Relaxed structures: NaScPb2O6

In NaScPb2O6, one Pb atom in 6 (site 1 of 2) was replaced by In or Bi. All runs used one cell of 30 atoms, in which the atoms and the lattice relaxed.

NaScPb2O6 (R3), relaxed in r2SCAN:
{"group": "R3", "cell": {"a": 5.586, "c": 14.744}, "sites": [["Na", "3a", 0, 0, 0.9994], ["O", "9b", 0.0216, 0.3526, 0.5467], ["O", "9b", 0.0265, 0.7348, 0.3878], ["Pb", "3a", 0, 0, 0.2783], ["Pb", "3a", 0, 0, 0.7811], ["Sc", "3a", 0, 0, 0.489]]}

In substituting for Pb (site 1 of 2) in NaScPb2O6 (R3), 1 in 6, spin-polarized, relaxed in r2SCAN:
30
Lattice="-2.7851 4.8239 0 2.7851 4.8239 0 0 0 -14.7798" pbc="T T T"
O 0.882 1.93 -13.972
O -1.554 3.095 -13.972
O 0.673 4.622 -13.972
Pb 0 6.432 -13.091
Sc 0 3.216 -12.483
O -0.859 4.916 -11.622
O 1.742 6.446 -11.622
O -0.883 7.934 -11.622
Pb 0 0 -10.665
Na 0 6.432 -9.878
O 0.673 1.403 -9.045
O -1.906 3.539 -9.045
O 1.233 4.705 -9.045
Pb 0 3.216 -8.172
Sc 0 0 -7.548
O -0.855 1.708 -6.702
O 1.733 3.229 -6.702
O -0.878 4.71 -6.702
Pb 0 6.432 -5.764
Na 0 3.216 -4.912
O 0.933 5.204 -4.139
O -1.53 6.237 -4.139
O 0.596 7.854 -4.139
In 0 0 -3.132
Sc 0 6.432 -2.612
O -1.025 4.827 -1.791
O 1.903 6.347 -1.791
O -0.878 8.122 -1.791
Pb 0 3.216 -0.815
Na 0 0 -0.022

In substituting for Pb (site 1 of 2) in NaScPb2O6 (R3), 1 in 6, spin-polarized, relaxed in PBEsol:
30
Lattice="-2.7871 4.8275 0 2.7871 4.8275 0 0 0 -14.7751" pbc="T T T"
O 0.874 1.938 -13.967
O -1.546 3.101 -13.967
O 0.672 4.616 -13.967
Pb 0 6.437 -13.092
Sc 0 3.218 -12.481
O -0.853 4.915 -11.624
O 1.744 6.459 -11.624
O -0.891 7.936 -11.624
Pb 0 0 -10.668
Na 0 6.437 -9.863
O 0.672 1.395 -9.039
O -1.915 3.548 -9.039
O 1.243 4.712 -9.039
Pb 0 3.218 -8.166
Sc 0 0 -7.544
O -0.849 1.704 -6.701
O 1.736 3.24 -6.701
O -0.887 4.711 -6.701
Pb 0 6.437 -5.76
Na 0 3.218 -4.89
O 0.927 5.211 -4.129
O -1.525 6.247 -4.129
O 0.598 7.852 -4.129
In 0 0 -3.149
Sc 0 6.437 -2.616
O -1.03 4.839 -1.794
O 1.898 6.343 -1.794
O -0.868 8.127 -1.794
Pb 0 3.218 -0.829
Na 0 0 -0.018

Bi substituting for Pb (site 1 of 2) in NaScPb2O6 (R3), 1 in 6, relaxed in r2SCAN:
30
Lattice="-2.7988 4.8477 0 2.7988 4.8477 0 0 0 -14.8551" pbc="T T T"
Na 0 0 -14.81
O 0.897 1.945 -14.027
O -1.563 3.098 -14.027
O 0.666 4.652 -14.027
Pb 0 6.464 -13.125
Sc 0 3.232 -12.526
O -0.866 4.936 -11.679
O 1.757 6.477 -11.679
O -0.89 7.978 -11.679
Pb 0 0 -10.714
Na 0 6.464 -9.913
O 0.669 1.414 -9.099
O -1.909 3.562 -9.099
O 1.24 4.72 -9.099
Pb 0 3.232 -8.219
Sc 0 0 -7.609
O -0.854 1.711 -6.751
O 1.744 3.252 -6.751
O -0.89 4.732 -6.751
Pb 0 6.464 -5.821
Na 0 3.232 -4.986
O 0.935 5.202 -4.159
O -1.56 6.284 -4.159
O 0.625 7.904 -4.159
Bi 0 0 -3.213
Sc 0 6.464 -2.662
O -1.035 4.86 -1.793
O 1.906 6.369 -1.793
O -0.871 8.162 -1.793
Pb 0 3.232 -0.768

Bi substituting for Pb (site 1 of 2) in NaScPb2O6 (R3), 1 in 6, relaxed in PBEsol:
30
Lattice="-2.801 4.8514 0 2.801 4.8514 0 0 0 -14.8519" pbc="T T T"
Na 0 0 -14.789
O 0.89 1.952 -14.021
O -1.555 3.104 -14.021
O 0.665 4.646 -14.021
Pb 0 6.469 -13.125
Sc 0 3.234 -12.524
O -0.86 4.934 -11.68
O 1.759 6.491 -11.68
O -0.899 7.98 -11.68
Pb 0 0 -10.719
Na 0 6.469 -9.899
O 0.669 1.405 -9.093
O -1.919 3.57 -9.093
O 1.25 4.728 -9.093
Pb 0 3.234 -8.22
Sc 0 0 -7.607
O -0.848 1.708 -6.752
O 1.746 3.263 -6.752
O -0.898 4.732 -6.752
Pb 0 6.469 -5.827
Na 0 3.234 -4.971
O 0.931 5.214 -4.155
O -1.552 6.289 -4.155
O 0.621 7.902 -4.155
Bi 0 0 -3.212
Sc 0 6.469 -2.664
O -1.037 4.873 -1.799
O 1.9 6.368 -1.799
O -0.863 8.165 -1.799
Pb 0 3.234 -0.777
